Relaxed structures: La4Ni3Pb4

One point defect at a time was put into La4Ni3Pb4: Ni-on-La antisite (7-fold site); Ni-on-Pb antisite (7-fold site). The perfect cell has 33 atoms. Its lattice was held, and the atoms relaxed.

La4Ni3Pb4 (R3), relaxed in r2SCAN:
{"group": "R3", "cell": {"a": 9.849, "c": 10.41}, "sites": [["La", "3a", 0, 0, 0.001], ["La", "9b", 0.0099, 0.7591, 0.5508], ["Ni", "9b", 0.0295, 0.1561, 0.743], ["Pb", "3a", 0, 0, 0.3283], ["Pb", "9b", 0.0634, 0.3468, 0.945]]}

La4Ni3Pb4 (R3), relaxed in PBEsol:
{"group": "R3", "cell": {"a": 9.758, "c": 10.177}, "sites": [["La", "3a", 0, 0, 0.0024], ["La", "9b", 0.0125, 0.7554, 0.5496], ["Ni", "9b", 0.0238, 0.1541, 0.7427], ["Pb", "3a", 0, 0, 0.3348], ["Pb", "9b", 0.0624, 0.3486, 0.9438]]}

A neutral Ni-on-La antisite (7-fold site) in La4Ni3Pb4 (R3), 33-atom cell, relaxed in r2SCAN:
{"group": "P3", "cell": {"a": 9.849, "c": 10.41}, "sites": [["La", "1a", 0, 0, 0.6571], ["La", "1c", "2/3", "1/3", 0.3338], ["La", "3d", 0.014, 0.2569, 0.0999], ["La", "3d", 0.0823, 0.4342, 0.4545], ["La", "3d", 0.4197, 0.1091, 0.78], ["Ni", "1b", "1/3", "2/3", 0.0892], ["Ni", "3d", 0.0113, 0.8607, 0.9095], ["Ni", "3d", 0.1954, 0.6797, 0.2731], ["Ni", "3d", 0.5145, 0.3179, 0.5871], ["Pb", "1a", 0, 0, 0.3247], ["Pb", "1b", "1/3", "2/3", 0.8304], ["Pb", "1c", "2/3", "1/3", 0.0194], ["Pb", "3d", 0.027, 0.6112, 0.0266], ["Pb", "3d", 0.0776, 0.717, 0.697], ["Pb", "3d", 0.3189, 0.264, 0.3753]]}

A neutral Ni-on-La antisite (7-fold site) in La4Ni3Pb4 (R3), 33-atom cell, relaxed in PBEsol:
{"group": "P3", "cell": {"a": 9.758, "c": 10.177}, "sites": [["La", "1a", 0, 0, 0.6669], ["La", "1c", "2/3", "1/3", 0.3462], ["La", "3d", 0.1005, 0.4121, 0.5433], ["La", "3d", 0.2521, 0.026, 0.2181], ["La", "3d", 0.4194, 0.0691, 0.8981], ["Ni", "1b", "1/3", "2/3", 0.9151], ["Ni", "3d", 0.1513, 0.138, 0.4129], ["Ni", "3d", 0.1825, 0.6553, 0.7278], ["Ni", "3d", 0.5271, 0.3442, 0.0913], ["Pb", "1a", 0, 0, 0.9835], ["Pb", "1b", "1/3", "2/3", 0.1731], ["Pb", "1c", "2/3", "1/3", 0.6828], ["Pb", "3d", 0.0272, 0.6163, 0.3029], ["Pb", "3d", 0.0785, 0.7227, 0.9714], ["Pb", "3d", 0.3494, 0.279, 0.6239]]}

A neutral Ni-on-Pb antisite (7-fold site) in La4Ni3Pb4 (R3), 33-atom cell, relaxed in r2SCAN:
{"group": "P3", "cell": {"a": 9.849, "c": 10.41}, "sites": [["La", "1a", 0, 0, 0.9508], ["La", "1b", "1/3", "2/3", 0.3421], ["La", "1c", "2/3", "1/3", 0.6721], ["La", "3d", 0.0206, 0.2329, 0.4673], ["La", "3d", 0.08, 0.4375, 0.7851], ["La", "3d", 0.4124, 0.0931, 0.1211], ["Ni", "1a", 0, 0, 0.6536], ["Ni", "3d", 0.0115, 0.8656, 0.2525], ["Ni", "3d", 0.1799, 0.6485, 0.5948], ["Ni", "3d", 0.506, 0.2953, 0.9202], ["Pb", "1b", "1/3", "2/3", 0.0155], ["Pb", "1c", "2/3", "1/3", 0.3433], ["Pb", "3d", 0.0598, 0.7192, 0.0488], ["Pb", "3d", 0.2891, 0.2449, 0.7183], ["Pb", "3d", 0.3976, 0.3816, 0.3871]]}

A neutral Ni-on-Pb antisite (7-fold site) in La4Ni3Pb4 (R3), 33-atom cell, relaxed in PBEsol:
{"group": "P3", "cell": {"a": 9.758, "c": 10.177}, "sites": [["La", "1a", 0, 0, 0.0434], ["La", "1b", "1/3", "2/3", 0.3332], ["La", "1c", "2/3", "1/3", 0.6599], ["La", "3d", 0.0888, 0.406, 0.8785], ["La", "3d", 0.2365, 0.023, 0.5322], ["La", "3d", 0.4353, 0.0738, 0.2138], ["Ni", "1a", 0, 0, 0.3428], ["Ni", "3d", 0.1459, 0.1375, 0.7468], ["Ni", "3d", 0.2082, 0.7012, 0.0833], ["Ni", "3d", 0.5286, 0.347, 0.4047], ["Pb", "1b", "1/3", "2/3", 0.6661], ["Pb", "1c", "2/3", "1/3", 0.9903], ["Pb", "3d", 0.0179, 0.6188, 0.6104], ["Pb", "3d", 0.0423, 0.7544, 0.2808], ["Pb", "3d", 0.3434, 0.2845, 0.9498]]}
